Crystal record: Pb2InPO6 (P4/mmm)

This crystal was modelled from Pb2InVO6 (Pmmm; itself made from PbTiO3 by substitution) by replacing V by Nb, then replacing Nb by P.

How was it computed?
LDA: plane-wave DFT (VASP), gave the structure
MACE-MPA-0: machine-learned potential, relaxed for itself

Computing times, on virtual CPUs of a shared server
Method | k-points | One run
LDA (VASP) | 8×8×4 | 2.2 min on 1 CPU
MACE-MPA-0 | n/a | under 1 s on 1 CPU
One run is the wall time to compute the 10-atom cell from scratch, at fixed geometry with those k-points, plus any analysis of its bands, orbitals and charges, which differs between methods.

A machine-learned potential finds that this structure, once disturbed, distorts and gains at least 402 meV per atom. Spin-orbit coupling is left out of the properties listed below, though the crystal holds Pb. The formation energy's elemental references include orthorhombic P.

What does the calculation predict?
Band gap (eV): LDA gives 0.41
Formation energy (eV/atom): LDA gives −1.614, MACE-MPA-0 gives −1.418
Volume per atom (Å³): LDA gives 12.06, MACE-MPA-0 gives 13.02
Bulk modulus (GPa): MACE-MPA-0 gives 127
Harmonic-mean electron mass (m_e): LDA gives 0.300

In LDA the gap is indirect; the valence edge is mainly O p and In d.

What is known of its stability?
At 0 K, MACE-MPA-0 finds it unstable, with imaginary vibration at the zone centre (down to 576i cm⁻¹).

Where are the atoms?
The crystal is tetragonal (P4/mmm). Its primitive cell in POSCAR format:
Pb2InPO6
1.0
3.9935 0 0
0 3.9935 0
0 0 7.5617
O P In Pb
6 1 1 2
Direct
0.5 0.5 0.7951
0.5 0 0
0 0.5 0
0.5 0.5 0.2049
0.5 0 0.5
0 0.5 0.5
0.5 0.5 0
0.5 0.5 0.5
0 0 0.7535
0 0 0.2465

In has 6 O at 2.00 to 2.23 Å; P has 6 O at 1.55 to 2.00 Å.